Relaxed structures: Sr4GeS5

In Sr4GeS5 at 2 GPa, every Sr atom was replaced by Ca or Ba. Each began in the structure of Sr4GeS5, and the atoms and the lattice relaxed at 2 GPa within its symmetry.

Sr4GeS5 (I4), at 2 GPa, relaxed in r2SCAN (our DFT code):
{"group": "I4", "cell": {"a": 9.298, "c": 5.93}, "sites": [["Ge", "2a", 0, 0, 0.4704], ["S", "2a", 0, 0, 0.0719], ["S", "8c", 0.0971, 0.293, 0.4973], ["Sr", "8c", 0.1, 0.2993, 0.9982]]}

Sr4GeS5 (I4), at 2 GPa, relaxed in LDA (GPAW):
{"group": "I4", "cell": {"a": 9.094, "c": 5.803}, "sites": [["Ge", "2a", 0, 0, 0.4769], ["S", "2a", 0, 0, 0.0635], ["S", "8c", 0.0964, 0.2905, 0.4977], ["Sr", "8c", 0.0986, 0.2989, 0.9983]]}

Ca4GeS5 (I4), at 2 GPa, relaxed in r2SCAN (our DFT code):
{"group": "I4", "cell": {"a": 8.866, "c": 5.62}, "sites": [["Ca", "8c", 0.101, 0.3, 0.0005], ["Ge", "2a", 0, 0, 0.4766], ["S", "2a", 0, 0, 0.0488], ["S", "8c", 0.0993, 0.2978, 0.4993]]}

Ca4GeS5 (I4), at 2 GPa, relaxed in PBEsol (our DFT code):
{"group": "I4", "cell": {"a": 8.763, "c": 5.545}, "sites": [["Ca", "8c", 0.1003, 0.2996, 0.0009], ["Ge", "2a", 0, 0, 0.4831], ["S", "2a", 0, 0, 0.0374], ["S", "8c", 0.0985, 0.2963, 0.5]]}

Ca4GeS5 (I4), at 2 GPa, relaxed in LDA (GPAW):
{"group": "I4", "cell": {"a": 8.677, "c": 5.488}, "sites": [["Ca", "8c", 0.1, 0.2996, 0.0011], ["Ge", "2a", 0, 0, 0.4857], ["S", "2a", 0, 0, 0.033], ["S", "8c", 0.0985, 0.2959, 0.5003]]}

Ba4GeS5 (I4), at 2 GPa, relaxed in r2SCAN (our DFT code):
{"group": "I4", "cell": {"a": 9.751, "c": 6.281}, "sites": [["Ba", "8c", 0.099, 0.2977, 0.9943], ["Ge", "2a", 0, 0, 0.4682], ["S", "2a", 0, 0, 0.1001], ["S", "8c", 0.0944, 0.2878, 0.4947]]}

Ba4GeS5 (I4), at 2 GPa, relaxed in PBEsol (our DFT code):
{"group": "I4", "cell": {"a": 9.598, "c": 6.197}, "sites": [["Ba", "8c", 0.0979, 0.2974, 0.9943], ["Ge", "2a", 0, 0, 0.4723], ["S", "2a", 0, 0, 0.0946], ["S", "8c", 0.0939, 0.2855, 0.495]]}

Ba4GeS5 (I4), at 2 GPa, relaxed in LDA (GPAW):
{"group": "I4", "cell": {"a": 9.534, "c": 6.164}, "sites": [["Ba", "8c", 0.0969, 0.2973, 0.9935], ["Ge", "2a", 0, 0, 0.4745], ["S", "2a", 0, 0, 0.0958], ["S", "8c", 0.0937, 0.2841, 0.495]]}
